Relaxed structures: HRhS2

In HRhS2, every S atom was replaced by O, Se or Te. Each began in the structure of HRhS2, and the atoms and the lattice relaxed within its symmetry.

HRhS2 (Pmn21), relaxed in LDA (VASP):
{"group": "Pmn2_1", "cell": {"a": 3.526, "b": 7.418, "c": 4.564}, "sites": [["H", "2a", 0, 0.5911, 0.7794], ["Rh", "2a", 0, 0.1401, 0.9931], ["S", "2a", 0, 0.0678, 0.4875], ["S", "2a", 0, 0.6509, 0.4954]]}

HRhS2 (Pmn21), relaxed in HSE06+D3(BJ) (our DFT code):
{"group": "Pmn2_1", "cell": {"a": 3.506, "b": 7.473, "c": 4.578}, "sites": [["H", "2a", 0, 0.6007, 0.7776], ["Rh", "2a", 0, 0.1386, 0.9934], ["S", "2a", 0, 0.0707, 0.4885], ["S", "2a", 0, 0.6515, 0.4959]]}

HRhO2 (Pmn21), unstable to distortion according to a learned potential, relaxed in r2SCAN+D3(BJ) (our DFT code):
{"group": "Pmn2_1", "cell": {"a": 3.081, "b": 6.026, "c": 4.025}, "sites": [["H", "2a", 0, 0.5452, 0.7068], ["O", "2a", 0, 0.0798, 0.5208], ["O", "2a", 0, 0.6342, 0.5058], ["Rh", "2a", 0, 0.1445, 0.0221]]}

HRhO2 (Pmn21), unstable to distortion according to a learned potential, relaxed in rVV10 (our DFT code):
{"group": "Pmn2_1", "cell": {"a": 3.145, "b": 6.111, "c": 4.087}, "sites": [["H", "2a", 0, 0.5414, 0.7042], ["O", "2a", 0, 0.0771, 0.5224], ["O", "2a", 0, 0.6314, 0.5048], ["Rh", "2a", 0, 0.1471, 0.024]]}

HRhO2 (Pmn21), unstable to distortion according to a learned potential, relaxed in LDA (VASP):
{"group": "Pmn2_1", "cell": {"a": 3.06, "b": 5.864, "c": 3.969}, "sites": [["H", "2a", 0, 0.5289, 0.7076], ["O", "2a", 0, 0.078, 0.5209], ["O", "2a", 0, 0.6281, 0.5048], ["Rh", "2a", 0, 0.1486, 0.0222]]}

HRhO2 (Pmn21), unstable to distortion according to a learned potential, relaxed in HSE06+D3(BJ) (our DFT code):
{"group": "Pmn2_1", "cell": {"a": 3.051, "b": 6.001, "c": 3.996}, "sites": [["H", "2a", 0, 0.5471, 0.7074], ["O", "2a", 0, 0.0812, 0.5197], ["O", "2a", 0, 0.6373, 0.5073], ["Rh", "2a", 0, 0.1428, 0.021]]}

HRhSe2 (Pmn21), relaxed in rVV10 (our DFT code):
{"group": "Pmn2_1", "cell": {"a": 3.786, "b": 8.031, "c": 4.982}, "sites": [["H", "2a", 0, 0.6073, 0.7897], ["Rh", "2a", 0, 0.1401, 0.9881], ["Se", "2a", 0, 0.0703, 0.4813], ["Se", "2a", 0, 0.6488, 0.4962]]}

HRhSe2 (Pmn21), relaxed in LDA (VASP):
{"group": "Pmn2_1", "cell": {"a": 3.695, "b": 7.755, "c": 4.811}, "sites": [["H", "2a", 0, 0.6023, 0.7989], ["Rh", "2a", 0, 0.1413, 0.9837], ["Se", "2a", 0, 0.0683, 0.4772], ["Se", "2a", 0, 0.6484, 0.4956]]}

HRhSe2 (Pmn21), relaxed in HSE06+D3(BJ) (our DFT code):
{"group": "Pmn2_1", "cell": {"a": 3.675, "b": 7.75, "c": 4.811}, "sites": [["H", "2a", 0, 0.6117, 0.7974], ["Rh", "2a", 0, 0.1404, 0.9837], ["Se", "2a", 0, 0.0711, 0.4773], ["Se", "2a", 0, 0.6467, 0.4971]]}

HRhTe2 (Pmn21), relaxed in rVV10 (our DFT code):
{"group": "Pmn2_1", "cell": {"a": 4.014, "b": 8.581, "c": 5.333}, "sites": [["H", "2a", 0, 0.6218, 0.8152], ["Rh", "2a", 0, 0.1413, 0.9743], ["Te", "2a", 0, 0.0721, 0.4672], ["Te", "2a", 0, 0.649, 0.4987]]}

HRhTe2 (Pmn21), relaxed in LDA (VASP):
{"group": "Pmn2_1", "cell": {"a": 3.927, "b": 8.197, "c": 5.136}, "sites": [["H", "2a", 0, 0.6292, 0.8345], ["Rh", "2a", 0, 0.145, 0.9622], ["Te", "2a", 0, 0.0695, 0.456], ["Te", "2a", 0, 0.6446, 0.5027]]}

HRhTe2 (Pmn21), relaxed in HSE06+D3(BJ) (our DFT code):
{"group": "Pmn2_1", "cell": {"a": 3.947, "b": 7.985, "c": 5.1}, "sites": [["H", "2a", 0, 0.6367, 0.8363], ["Rh", "2a", 0, 0.147, 0.9594], ["Te", "2a", 0, 0.0699, 0.451], ["Te", "2a", 0, 0.6371, 0.5086]]}

HRhSe2 (Pmn21), held on the lattice of HRhS2, relaxed in r2SCAN+D3(BJ) (our DFT code):
{"group": "Pmn2_1", "cell": {"a": 3.54, "b": 7.634, "c": 4.627}, "sites": [["H", "2a", 0, 0.6249, 0.8274], ["Rh", "2a", 0, 0.1497, 0.9627], ["Se", "2a", 0, 0.0737, 0.4563], ["Se", "2a", 0, 0.6292, 0.509]]}

HRhSe2 (Pmn21), held on the lattice of HRhS2, relaxed in rVV10 (our DFT code):
{"group": "Pmn2_1", "cell": {"a": 3.607, "b": 7.669, "c": 4.71}, "sites": [["H", "2a", 0, 0.6268, 0.8317], ["Rh", "2a", 0, 0.1532, 0.9584], ["Se", "2a", 0, 0.0739, 0.4519], ["Se", "2a", 0, 0.6235, 0.5133]]}

HRhSe2 (Pmn21), held on the lattice of HRhS2, relaxed in LDA (VASP):
{"group": "Pmn2_1", "cell": {"a": 3.526, "b": 7.418, "c": 4.564}, "sites": [["H", "2a", 0, 0.634, 0.8488], ["Rh", "2a", 0, 0.1566, 0.9472], ["Se", "2a", 0, 0.0706, 0.4404], ["Se", "2a", 0, 0.6205, 0.5189]]}

HRhSe2 (Pmn21), held on the lattice of HRhS2, relaxed in HSE06+D3(BJ) (our DFT code):
{"group": "Pmn2_1", "cell": {"a": 3.506, "b": 7.474, "c": 4.578}, "sites": [["H", "2a", 0, 0.629, 0.8344], ["Rh", "2a", 0, 0.1519, 0.9575], ["Se", "2a", 0, 0.0734, 0.4502], ["Se", "2a", 0, 0.6247, 0.5133]]}
